Relaxed structures: Ta2PdSb3

In Ta2PdSb3, a fraction x of the Ta atoms was replaced by Hf. Every composition used one cell of 12 atoms with 4 of these sites, and the atoms and the lattice relaxed.

Ta2PdSb3 (P-4m2), relaxed in LDA (VASP):
{"group": "P-4m2", "cell": {"a": 3.778, "c": 8.236}, "sites": [["Pd", "1a", 0, 0, 0], ["Sb", "1b", 0.5, 0.5, 0], ["Sb", "2g", 0, 0.5, 0.3825], ["Ta", "2g", 0, 0.5, 0.7381]]}

Ta2PdSb3 (P-4m2), relaxed in vdW-DF2 (VASP):
{"group": "P-4m2", "cell": {"a": 4.004, "c": 8.51}, "sites": [["Pd", "1a", 0, 0, 0], ["Sb", "1b", 0.5, 0.5, 0], ["Sb", "2g", 0, 0.5, 0.3798], ["Ta", "2g", 0, 0.5, 0.7393]]}

Ta2PdSb3 (P-4m2), relaxed in r2SCAN+SOC (our DFT code):
{"group": "P-4m2", "cell": {"a": 3.821, "c": 8.355}, "sites": [["Pd", "1a", 0, 0, 0], ["Sb", "1b", 0.5, 0.5, 0], ["Sb", "2g", 0, 0.5, 0.383], ["Ta", "2g", 0, 0.5, 0.7377]]}

Ta2PdSb3 (P-4m2), relaxed in HISS (our DFT code):
{"group": "P-4m2", "cell": {"a": 3.786, "c": 8.333}, "sites": [["Pd", "1a", 0, 0, 0], ["Sb", "1b", 0.5, 0.5, 0], ["Sb", "2g", 0, 0.5, 0.3845], ["Ta", "2g", 0, 0.5, 0.7361]]}

HfTa3Pd2Sb6 (Fmm2), relaxed in PBEsol (our DFT code):
{"group": "Fmm2", "cell": {"a": 7.575, "b": 7.733, "c": 16.617}, "sites": [["Hf", "4a", 0, 0, 0.8802], ["Pd", "8d", 0.2472, 0, 0.746], ["Sb", "4a", 0, 0, 0.0628], ["Sb", "4a", 0, 0, 0.5597], ["Sb", "8b", 0.25, 0.25, 0.4424], ["Sb", "8c", 0, 0.2449, 0.2498], ["Ta", "4a", 0, 0, 0.3815], ["Ta", "8b", 0.25, 0.25, 0.1196]]}

HfTa3Pd2Sb6 (Fmm2), relaxed in r2SCAN+SOC (our DFT code):
{"group": "Fmm2", "cell": {"a": 7.646, "b": 7.78, "c": 16.758}, "sites": [["Hf", "4a", 0, 0, 0.8806], ["Pd", "8d", 0.2481, 0, 0.7463], ["Sb", "4a", 0, 0, 0.0625], ["Sb", "4a", 0, 0, 0.5597], ["Sb", "8b", 0.25, 0.25, 0.4424], ["Sb", "8c", 0, 0.2454, 0.2495], ["Ta", "4a", 0, 0, 0.3819], ["Ta", "8b", 0.25, 0.25, 0.1195]]}

HfTa3Pd2Sb6 (Fmm2), relaxed in HSE06 (our DFT code):
{"group": "Fmm2", "cell": {"a": 7.611, "b": 7.748, "c": 16.729}, "sites": [["Hf", "4a", 0, 0, 0.8807], ["Pd", "8d", 0.2464, 0, 0.746], ["Sb", "4a", 0, 0, 0.0628], ["Sb", "4a", 0, 0, 0.5597], ["Sb", "8b", 0.25, 0.25, 0.4427], ["Sb", "8c", 0, 0.2436, 0.2493], ["Ta", "4a", 0, 0, 0.3823], ["Ta", "8b", 0.25, 0.25, 0.1192]]}

HfTa3Pd2Sb6 (Fmm2), relaxed in HISS (our DFT code):
{"group": "Fmm2", "cell": {"a": 7.595, "b": 7.719, "c": 16.702}, "sites": [["Hf", "4a", 0, 0, 0.881], ["Pd", "8d", 0.2461, 0, 0.7462], ["Sb", "4a", 0, 0, 0.0621], ["Sb", "4a", 0, 0, 0.5595], ["Sb", "8b", 0.25, 0.25, 0.443], ["Sb", "8c", 0, 0.2432, 0.2491], ["Ta", "4a", 0, 0, 0.3827], ["Ta", "8b", 0.25, 0.25, 0.119]]}

HfTaPdSb3 (I212121), relaxed in PBEsol (our DFT code):
{"group": "I2_12_12_1", "cell": {"a": 5.454, "b": 5.457, "c": 16.67}, "sites": [["Hf", "4c", 0, 0.25, 0.6308], ["Pd", "4b", 0.25, 0.0017, 0.5], ["Sb", "4b", 0.25, 0.494, 0], ["Sb", "4c", 0, 0.25, 0.3078], ["Sb", "4c", 0, 0.25, 0.8123], ["Ta", "4c", 0, 0.25, 0.1304]]}

HfTaPdSb3 (I212121), relaxed in LDA (VASP):
{"group": "I2_12_12_1", "cell": {"a": 5.422, "b": 5.424, "c": 16.569}, "sites": [["Hf", "4c", 0, 0.25, 0.3694], ["Pd", "4b", 0.25, 0.4979, 0.5], ["Sb", "4b", 0.25, 0.0059, 0], ["Sb", "4c", 0, 0.25, 0.1877], ["Sb", "4c", 0, 0.25, 0.6919], ["Ta", "4c", 0, 0.25, 0.8696]]}

HfTaPdSb3 (I212121), relaxed in vdW-DF2 (VASP):
{"group": "I2_12_12_1", "cell": {"a": 5.748, "b": 5.75, "c": 17.166}, "sites": [["Hf", "4c", 0, 0.25, 0.3689], ["Pd", "4b", 0.25, 0.497, 0.5], ["Sb", "4b", 0.25, 0.0064, 0], ["Sb", "4c", 0, 0.25, 0.1864], ["Sb", "4c", 0, 0.25, 0.6903], ["Ta", "4c", 0, 0.25, 0.8705]]}

HfTaPdSb3 (I212121), relaxed in r2SCAN+SOC (our DFT code):
{"group": "I2_12_12_1", "cell": {"a": 5.503, "b": 5.505, "c": 16.796}, "sites": [["Hf", "4c", 0, 0.25, 0.3687], ["Pd", "4b", 0.25, 0.4989, 0.5], ["Sb", "4b", 0.25, 0.0054, 0], ["Sb", "4c", 0, 0.25, 0.1875], ["Sb", "4c", 0, 0.25, 0.6921], ["Ta", "4c", 0, 0.25, 0.8695]]}

HfTaPdSb3 (I212121), relaxed in HSE06 (our DFT code):
{"group": "I2_12_12_1", "cell": {"a": 5.487, "b": 5.489, "c": 16.754}, "sites": [["Hf", "4c", 0, 0.25, 0.6315], ["Pd", "4b", 0.25, 0.0033, 0.5], ["Sb", "4b", 0.25, 0.4922, 0], ["Sb", "4c", 0, 0.25, 0.3077], ["Sb", "4c", 0, 0.25, 0.8126], ["Ta", "4c", 0, 0.25, 0.1307]]}

HfTaPdSb3 (I212121), relaxed in HISS (our DFT code):
{"group": "I2_12_12_1", "cell": {"a": 5.475, "b": 5.477, "c": 16.712}, "sites": [["Hf", "4c", 0, 0.25, 0.3683], ["Pd", "4b", 0.25, 0.4958, 0.5], ["Sb", "4b", 0.25, 0.0087, 0], ["Sb", "4c", 0, 0.25, 0.1877], ["Sb", "4c", 0, 0.25, 0.6924], ["Ta", "4c", 0, 0.25, 0.8691]]}

Hf3TaPd2Sb6 (Fmm2), relaxed in PBEsol (our DFT code):
{"group": "Fmm2", "cell": {"a": 7.659, "b": 7.883, "c": 16.759}, "sites": [["Hf", "4a", 0, 0, 0.6193], ["Hf", "8b", 0.25, 0.25, 0.3801], ["Pd", "8c", 0, 0.2498, 0.7448], ["Sb", "4a", 0, 0, 0.4401], ["Sb", "4a", 0, 0, 0.9452], ["Sb", "8b", 0.25, 0.25, 0.0624], ["Sb", "8d", 0.2482, 0, 0.2499], ["Ta", "4a", 0, 0, 0.121]]}

Hf3TaPd2Sb6 (Fmm2), relaxed in r2SCAN+SOC (our DFT code):
{"group": "Fmm2", "cell": {"a": 7.77, "b": 7.927, "c": 16.883}, "sites": [["Hf", "4a", 0, 0, 0.6186], ["Hf", "8b", 0.25, 0.25, 0.3807], ["Pd", "8c", 0, 0.2495, 0.7452], ["Sb", "4a", 0, 0, 0.4389], ["Sb", "4a", 0, 0, 0.9445], ["Sb", "8b", 0.25, 0.25, 0.063], ["Sb", "8d", 0.2481, 0, 0.2495], ["Ta", "4a", 0, 0, 0.1212]]}

Hf3TaPd2Sb6 (Fmm2), relaxed in HSE06 (our DFT code):
{"group": "Fmm2", "cell": {"a": 7.72, "b": 7.923, "c": 16.879}, "sites": [["Hf", "4a", 0, 0, 0.6185], ["Hf", "8b", 0.25, 0.25, 0.3809], ["Pd", "8c", 0, 0.249, 0.7451], ["Sb", "4a", 0, 0, 0.4396], ["Sb", "4a", 0, 0, 0.9454], ["Sb", "8b", 0.25, 0.25, 0.0625], ["Sb", "8d", 0.2473, 0, 0.2493], ["Ta", "4a", 0, 0, 0.121]]}

Hf3TaPd2Sb6 (Fmm2), relaxed in HISS (our DFT code):
{"group": "Fmm2", "cell": {"a": 7.709, "b": 7.9, "c": 16.86}, "sites": [["Hf", "4a", 0, 0, 0.6181], ["Hf", "8b", 0.25, 0.25, 0.3813], ["Pd", "8c", 0, 0.2484, 0.7453], ["Sb", "4a", 0, 0, 0.4394], ["Sb", "4a", 0, 0, 0.9453], ["Sb", "8b", 0.25, 0.25, 0.0626], ["Sb", "8d", 0.2467, 0, 0.2491], ["Ta", "4a", 0, 0, 0.1206]]}

Hf2PdSb3 (P-4m2), relaxed in r2SCAN (our DFT code):
{"group": "P-4m2", "cell": {"a": 3.942, "c": 8.535}, "sites": [["Hf", "2g", 0, 0.5, 0.7402], ["Pd", "1a", 0, 0, 0], ["Sb", "1b", 0.5, 0.5, 0], ["Sb", "2g", 0, 0.5, 0.3791]]}

Hf2PdSb3 (P-4m2), relaxed in LDA (VASP):
{"group": "P-4m2", "cell": {"a": 3.881, "c": 8.379}, "sites": [["Hf", "2g", 0, 0.5, 0.7413], ["Pd", "1a", 0, 0, 0], ["Sb", "1b", 0.5, 0.5, 0], ["Sb", "2g", 0, 0.5, 0.3794]]}

Hf2PdSb3 (P-4m2), relaxed in vdW-DF2 (VASP):
{"group": "P-4m2", "cell": {"a": 4.102, "c": 8.749}, "sites": [["Hf", "2g", 0, 0.5, 0.7399], ["Pd", "1a", 0, 0, 0], ["Sb", "1b", 0.5, 0.5, 0], ["Sb", "2g", 0, 0.5, 0.3743]]}

Hf2PdSb3 (P-4m2), relaxed in r2SCAN+SOC (our DFT code):
{"group": "P-4m2", "cell": {"a": 3.945, "c": 8.521}, "sites": [["Hf", "2g", 0, 0.5, 0.7398], ["Pd", "1a", 0, 0, 0], ["Sb", "1b", 0.5, 0.5, 0], ["Sb", "2g", 0, 0.5, 0.3782]]}

Hf2PdSb3 (P-4m2), relaxed in HSE06 (our DFT code):
{"group": "P-4m2", "cell": {"a": 3.928, "c": 8.547}, "sites": [["Hf", "2g", 0, 0.5, 0.7392], ["Pd", "1a", 0, 0, 0], ["Sb", "1b", 0.5, 0.5, 0], ["Sb", "2g", 0, 0.5, 0.3806]]}

Hf2PdSb3 (P-4m2), relaxed in HISS (our DFT code):
{"group": "P-4m2", "cell": {"a": 3.917, "c": 8.55}, "sites": [["Hf", "2g", 0, 0.5, 0.7381], ["Pd", "1a", 0, 0, 0], ["Sb", "1b", 0.5, 0.5, 0], ["Sb", "2g", 0, 0.5, 0.3811]]}
